Computed properties of Sr2BiTaO6 (C2/m)

This crystal was derived from Ba2BiTaO6 (Fm-3m) by relaxing it anew from a structure of space group C2/m, then replacing Ba by Sr.

The geometry is from PBEsol (VASP, 520 eV cutoff) under symmetry constraints. Single-point runs followed with the hybrid HSE06@PBE (GPAW). Values from the machine-learned potential MACE-MPA-0+D3(BJ) follow a separate relaxation.

Computing times, on virtual CPUs of a shared Intel Xeon server
Method | k-points | One run
PBEsol (VASP) | 5×5×5 | not given
SCAN (VASP) | 5×5×5 | not given
HSE06@PBE (GPAW) | 3×3×3 | 3.1 min on 4 CPUs
MACE-MPA-0+D3(BJ) | n/a | under 1 s on 1 CPU
One run is the wall time to compute the 10-atom cell from scratch, at fixed geometry with those k-points, plus any analysis of its bands, orbitals and charges, which differs between methods.

A machine-learned potential finds that this structure, once disturbed, distorts and gains at least 15 meV per atom. Spin-orbit coupling is left out of the properties listed below, though the crystal holds Bi.

data_Sr2BiTaO6
_symmetry_space_group_name_H-M 'C2/m'
_symmetry_Int_Tables_number 12
_cell_length_a 10.103
_cell_length_b 5.903
_cell_length_c 5.957
_cell_angle_alpha 90
_cell_angle_beta 124.36
_cell_angle_gamma 90
loop_
_atom_site_label
_atom_site_fract_x
_atom_site_fract_y
_atom_site_fract_z
O1 0.4384 0.2357 0.1646
O2 0.2747 0 0.6685
Sr1 0.2464 0 0.2269
Ta1 0 0.5 0
Bi1 0 0 0.5

Property | Method and value
Band gap (eV) | PBEsol gives 2.29, HSE06@PBE gives 3.51
Formation energy (eV/atom) | PBEsol gives −2.637, MACE-MPA-0+D3(BJ) gives −2.780
Volume per atom (Å³) | PBEsol gives 14.66, MACE-MPA-0+D3(BJ) gives 14.97
Bulk modulus (GPa) | PBEsol gives 137, MACE-MPA-0+D3(BJ) gives 128
Harmonic-mean electron mass (m_e) | PBEsol gives 0.478

In PBEsol the gap is indirect; the valence edge is mainly O p and Bi s; the conduction edge is mainly Ta d and Bi p.

At 0 K, PBEsol finds a vibration that is very soft or unstable.